Orthorhombic ScAlPb4Nb2O12 from first principles

ScAlPb4Nb2O12 was derived from ScPb2NbO6 (Pmm2; itself made from PbTiO3 by substitution) by replacing 50% of the Sc by Al in an ordered pattern.

Structure relaxed by PBE in our DFT code. Also run on that structure: the hybrid HSEsol (VASP). Relaxed separately: the machine-learned potential MACE-MPA-0.

Computing times, on virtual CPUs of a shared Intel Xeon (Granite Rapids) server
Method | k-points | One run
PBE (our DFT code) | 4×4×3 | 2.3 min on 1 CPU
TPSS (VASP) | 4×4×3 | not given
HSEsol (VASP) | 2×2×2 | not given
MACE-MPA-0 | n/a | under 1 s on 1 CPU
One run is the wall time to compute the 20-atom cell from scratch, at fixed geometry with those k-points, plus any analysis of its bands, orbitals and charges, which differs between methods.

Spin-orbit coupling is left out of the properties listed below, though the crystal holds Pb.

The crystal is orthorhombic (Amm2). Its primitive cell in POSCAR format:
ScAlPb4Nb2O12
1.0
-4.1485 -3.9857 0
-4.1485 3.9857 0
0 0 -8.093
O Al Sc Nb Pb
12 1 1 2 4
Direct
0.5039 0.0039 0.2456
0.9985 0.4985 0.2419
0.7512 0.7497 0
0.2497 0.2512 0
0.755 0.255 0
0.2556 0.7556 0
0.5039 0.0039 0.7544
0.9985 0.4985 0.7581
0.7435 0.7676 0.5
0.2676 0.2435 0.5
0.7522 0.2522 0.5
0.2764 0.7764 0.5
0.5237 0.0237 0.5
0.0312 0.5312 0.5
0.5331 0.0331 0
0.0339 0.5339 0
0.5521 0.5491 0.2802
0.0491 0.0521 0.2802
0.5521 0.5491 0.7198
0.0491 0.0521 0.7198

Band gap (eV): PBE gives 2.37, HSEsol gives 3.40
Formation energy (eV/atom): PBE gives −2.203, MACE-MPA-0 gives −2.329
Volume per atom (Å³): PBE gives 13.38, MACE-MPA-0 gives 13.60

In PBE the gap is nearly direct in this ordered cell; the valence edge is mainly O p and Pb s; the conduction edge is mainly Nb d.

At 0 K, PBE finds it unstable, with imaginary vibration at the zone centre (down to 63i cm⁻¹).